Relaxed structures: TiVO4

Shear strain was applied to TiVO4 between [110] and [001]. The strain is the decrease of the right angle between them, in hundredths of a radian. Only the atoms relaxed in the strained cells.

TiVO4 (I-4m2), +2.25% shear strain between [110] and [001], spin-polarized, relaxed in PBE (Quantum ESPRESSO):
{"group": "C2", "cell": {"a": 5.332, "b": 5.332, "c": 5.422, "beta": 118.16}, "sites": [["O", "4c", 0.2045, 0.0032, 0.4079], ["O", "4c", 0.2123, 0.2471, 0.9229], ["Ti", "2b", 0, 0.2558, 0.5], ["V", "2a", 0, 0.9936, 0]]}

TiVO4 (I-4m2), +4.5% shear strain between [110] and [001], spin-polarized, relaxed in PBE (Quantum ESPRESSO):
{"group": "C2", "cell": {"a": 5.333, "b": 5.332, "c": 5.37, "beta": 117.16}, "sites": [["O", "4c", 0.2046, 0.0068, 0.4074], ["O", "4c", 0.2131, 0.2448, 0.9226], ["Ti", "2b", 0, 0.2627, 0.5], ["V", "2a", 0, 0.9839, 0]]}

TiVO4 (I-4m2), +6.75% shear strain between [110] and [001], spin-polarized, relaxed in PBE (Quantum ESPRESSO):
{"group": "C2", "cell": {"a": 5.335, "b": 5.332, "c": 5.318, "beta": 116.16}, "sites": [["O", "4c", 0.205, 0.0105, 0.4064], ["O", "4c", 0.2139, 0.2417, 0.9219], ["Ti", "2b", 0, 0.2681, 0.5], ["V", "2a", 0, 0.9774, 0]]}
